Computed properties of NbWMoCu (F-43m)

This crystal was built from TiWMoCu (F-43m; itself made from Nb2WRu by substitution) by replacing Ti by Nb.

Method
PBEsol: plane-wave DFT (our DFT code), gave the structure
PET-OMAD-S: machine-learned potential, relaxed for itself
rSCAN: meta-GGA DFT (VASP), relaxed for itself
PBE: plane-wave DFT (VASP), relaxed for itself

Computing times, on virtual CPUs of a shared Intel Xeon (Granite Rapids) server
Method | k-points | One run
PBEsol (our DFT code) | 10×10×10 | 23 s on 1 CPU
PBE (VASP) | 10×10×10 | not given
rSCAN (VASP) | 10×10×10 | not given
PET-OMAD-S | n/a | under 1 s on 1 CPU
One run is the wall time to compute the 4-atom cell from scratch, at fixed geometry with those k-points, plus any analysis of its bands, orbitals and charges, which differs between methods.

Structure
The crystal is cubic (F-43m). Its primitive cell in extended XYZ format, in Å:
4
Lattice="0 3.1197 3.1197 3.1197 0 3.1197 3.1197 3.1197 0" pbc="T T T"
Nb 4.68 4.68 4.68
Cu 3.12 3.12 3.12
Mo 1.56 1.56 1.56
W 0 0 0

Stability
At 0 K, PBEsol finds almost no stiffness against one strain. In PBEsol it is unstable against its elements.

Properties
Formation energy (eV/atom): PBEsol gives 0.239, PET-OMAD-S gives 0.215
Volume per atom (Å³): PBEsol gives 15.18, PET-OMAD-S gives 15.16, rSCAN gives 15.49, PBE gives 15.73
Bulk modulus (GPa): PET-OMAD-S gives 211
Highest TO phonon at Γ (cm⁻¹): PBEsol gives 203, PET-OMAD-S gives 210

It has no band gap in PBEsol.